Relaxed structures: Ti2Co3Ge

In Ti2Co3Ge, one Ge atom in 6 was replaced by Al or As. All runs used one cell of 36 atoms, in which the atoms and the lattice relaxed.

Al substituting for Ge in Ti2Co3Ge (P63/mmc), 1 in 6, relaxed in r2SCAN:
{"group": "R-3", "cell": {"a": 8.354, "c": 22.288}, "sites": [["Al", "3a", 0, 0, 0], ["Co", "18f", 0.0001, 0.1731, 0.0834], ["Co", "18f", 0.0004, 0.1733, 0.7501], ["Co", "18f", 0.0007, 0.8273, 0.5833], ["Ge", "3b", 0, 0, 0.5], ["Ge", "6c", 0, 0, 0.1667], ["Ge", "6c", 0, 0, 0.3333], ["Ti", "18f", 0.0003, 0.3342, 0.9794], ["Ti", "18f", 0.0008, 0.6656, 0.8124]]}

Al substituting for Ge in Ti2Co3Ge (P63/mmc), 1 in 6, relaxed in PBEsol:
{"group": "R-3", "cell": {"a": 8.318, "c": 22.21}, "sites": [["Al", "3a", 0, 0, 0], ["Co", "18f", 0.0003, 0.827, 0.0836], ["Co", "18f", 0.0006, 0.8268, 0.75], ["Co", "18f", 0.0006, 0.1737, 0.5833], ["Ge", "3b", 0, 0, 0.5], ["Ge", "6c", 0, 0, 0.1669], ["Ge", "6c", 0, 0, 0.3334], ["Ti", "18f", 0.0004, 0.6659, 0.9794], ["Ti", "18f", 0.0008, 0.3353, 0.8125]]}

As substituting for Ge in Ti2Co3Ge (P63/mmc), 1 in 6, relaxed in r2SCAN:
{"group": "R-3", "cell": {"a": 8.346, "c": 22.28}, "sites": [["As", "3a", 0, 0, 0], ["Co", "18f", 0, 0.1729, 0.5833], ["Co", "18f", 0.0002, 0.173, 0.2498], ["Co", "18f", 0.0002, 0.1729, 0.9172], ["Ge", "3b", 0, 0, 0.5], ["Ge", "6c", 0, 0, 0.1663], ["Ge", "6c", 0, 0, 0.3332], ["Ti", "18f", 0.0002, 0.334, 0.0214], ["Ti", "18f", 0.0005, 0.6661, 0.8539]]}

As substituting for Ge in Ti2Co3Ge (P63/mmc), 1 in 6, relaxed in PBEsol:
{"group": "R-3", "cell": {"a": 8.309, "c": 22.204}, "sites": [["As", "3a", 0, 0, 0], ["Co", "18f", 0, 0.1731, 0.9173], ["Co", "18f", 0.0001, 0.1731, 0.2497], ["Co", "18f", 0.0002, 0.827, 0.4166], ["Ge", "3b", 0, 0, 0.5], ["Ge", "6c", 0, 0, 0.1662], ["Ge", "6c", 0, 0, 0.3332], ["Ti", "18f", 0.0002, 0.333, 0.3545], ["Ti", "18f", 0.0005, 0.6661, 0.8538]]}
